Relaxed structures: Sr2PdO3

In Sr2PdO3, every Pd atom was replaced by Cu or Pb. Each began in the structure of Sr2PdO3, and the atoms and the lattice relaxed within its symmetry.

Sr2PdO3 (Immm), relaxed in r2SCAN (VASP):
{"group": "Immm", "cell": {"a": 3.54, "b": 4.005, "c": 12.824}, "sites": [["O", "2d", 0, 0.5, 0], ["O", "4i", 0, 0, 0.1601], ["Pd", "2a", 0, 0, 0], ["Sr", "4i", 0, 0, 0.353]]}

Sr2PbO3 (Immm), unstable to distortion according to a learned potential, relaxed in r2SCAN (VASP):
{"group": "Immm", "cell": {"a": 3.468, "b": 4.382, "c": 13.856}, "sites": [["O", "2d", 0, 0.5, 0], ["O", "4i", 0, 0, 0.1718], ["Pb", "2a", 0, 0, 0], ["Sr", "4i", 0, 0, 0.3443]]}

Sr2PbO3 (Immm), unstable to distortion according to a learned potential, relaxed in PBEsol (VASP):
{"group": "Immm", "cell": {"a": 3.45, "b": 4.367, "c": 13.747}, "sites": [["O", "2d", 0, 0.5, 0], ["O", "4i", 0, 0, 0.1723], ["Pb", "2a", 0, 0, 0], ["Sr", "4i", 0, 0, 0.3445]]}

Sr2CuO3 (Immm), held on the lattice of Sr2PdO3, relaxed in r2SCAN (VASP):
{"group": "Immm", "cell": {"a": 3.54, "b": 4.005, "c": 12.825}, "sites": [["Cu", "2a", 0, 0, 0], ["O", "2d", 0, 0.5, 0], ["O", "4i", 0, 0, 0.1528], ["Sr", "4i", 0, 0, 0.3538]]}

Sr2CuO3 (Immm), held on the lattice of Sr2PdO3, relaxed in PBEsol (VASP):
{"group": "Immm", "cell": {"a": 3.521, "b": 3.972, "c": 12.706}, "sites": [["Cu", "2a", 0, 0, 0], ["O", "2d", 0, 0.5, 0], ["O", "4i", 0, 0, 0.1533], ["Sr", "4i", 0, 0, 0.3537]]}
